Trigonal CuCdInO3 from first principles

This crystal was derived from CuZnInO3 (P3m1; itself made from Mg2ZnO3 by substitution) by replacing Zn by Cd.

We optimised the atoms and lattice with plane-wave r2SCAN in VASP, keeping the symmetry. For comparison we relaxed it with PBEsol (VASP) and the machine-learned potential MACE-MPA-0.

Computing times, on virtual CPUs of a shared Intel Xeon server
Method | k-points | One run
r2SCAN (VASP) | 13×13×5 | not given
r2SCAN (GPAW) | 13×13×5 | 2.8 min on 8 CPUs
PBEsol (VASP) | 13×13×5 | not given
r2SCAN+rVV10 (VASP) | 13×13×5 | not given
MACE-MPA-0 | n/a | under 1 s on 1 CPU
One run is the wall time to compute the 6-atom cell from scratch, at fixed geometry with those k-points, plus any analysis of its bands, orbitals and charges, which differs between methods.

A machine-learned potential finds that this structure, once disturbed, distorts and gains at least 189 meV per atom. The density of states is a broadened average over interpolated bands, and can be 20% or more from the value at the Fermi level itself.

data_CuCdInO3
_symmetry_space_group_name_H-M 'P3m1'
_symmetry_Int_Tables_number 156
_cell_length_a 3.303
_cell_length_b 3.303
_cell_length_c 7.833
_cell_angle_alpha 90
_cell_angle_beta 90
_cell_angle_gamma 120
loop_
_atom_site_label
_atom_site_fract_x
_atom_site_fract_y
_atom_site_fract_z
O1 0.3333 0.6667 0.1866
O2 0.6667 0.3333 0.8144
O3 0 0 0.52
Cu1 0.6667 0.3333 0.3095
Cd1 0 0 0.0188
In1 0.3333 0.6667 0.6506

Property | Method and value
Formation energy (eV/atom) | r2SCAN gives −1.112, PBEsol gives −0.961, MACE-MPA-0 gives −1.028
Volume per atom (Å³) | r2SCAN gives 12.33, PBEsol gives 12.17, MACE-MPA-0 gives 12.89
Density of states at E_F (states/eV per atom) | r2SCAN gives 0.36, PBEsol gives 0.30

It has no band gap in r2SCAN, and the states at the Fermi level are mainly Cu d.

At 0 K, MACE-MPA-0 finds a vibration that is very soft or unstable.